Crystal record: VGe2Sb (P3m1)

The starting structure is that of SiC (P6_3mc), with Si replaced by equal parts of Sb and V and C replaced by Ge in one ordered arrangement.

VASP relaxed the cell in r2SCAN+D3(BJ), with PBE PAW potentials (V_sv, Ge_d, Sb), a 500 eV cutoff, Gaussian smearing of 0.1 eV. That geometry also served for LDA (GPAW). A copy was also relaxed with rev-vdW-DF2 (VASP).

Computing times, on virtual CPUs of a shared Intel Xeon server
Method | k-points | One run
r2SCAN+D3(BJ) (VASP) | 10×10×2 | not given
r2SCAN+D3(BJ) (GPAW) | 10×10×2 | 25 min on 8 CPUs
rev-vdW-DF2 (VASP) | 10×10×2 | not given
LDA (GPAW) | 10×10×2 | 3.7 min on 4 CPUs
rSCAN (VASP) | 10×10×2 | not given
One run is the wall time to compute the 12-atom cell from scratch, at fixed geometry with those k-points, plus any analysis of its bands, orbitals and charges, which differs between methods.

A machine-learned potential finds that this structure, once disturbed, distorts and gains at least 168 meV per atom. The density of states is a broadened average over interpolated bands, and can be 20% or more from the value at the Fermi level itself.

data_VGe2Sb
_symmetry_space_group_name_H-M 'P3m1'
_symmetry_Int_Tables_number 156
_cell_length_a 3.913
_cell_length_b 3.913
_cell_length_c 20.408
_cell_angle_alpha 90
_cell_angle_beta 90
_cell_angle_gamma 120
loop_
_atom_site_label
_atom_site_fract_x
_atom_site_fract_y
_atom_site_fract_z
V1 0.6667 0.3333 0.3784
V2 0 0 0.4447
V3 0 0 0.0673
Ge1 0 0 0.9375
Ge2 0 0 0.3199
Ge3 0.3333 0.6667 0.6906
Ge4 0.6667 0.3333 0.2527
Ge5 0.6667 0.3333 0.4968
Ge6 0.3333 0.6667 0.0179
Sb1 0.3333 0.6667 0.8635
Sb2 0.6667 0.3333 0.6253
Sb3 0.3333 0.6667 0.1516

Method | Formation energy (eV/atom) | Volume per atom (Å³) | Density of states within 0.4 eV of E_F (states/eV per atom)
r2SCAN+D3(BJ) | 0.324 | 22.55 | 0.58
rev-vdW-DF2 | 0.298 | 22.91 | 0.72
LDA | n/a | n/a | 0.70

It has no band gap in r2SCAN+D3(BJ), and the states at the Fermi level are mainly V d.

In r2SCAN+D3(BJ) it is unstable against its elements.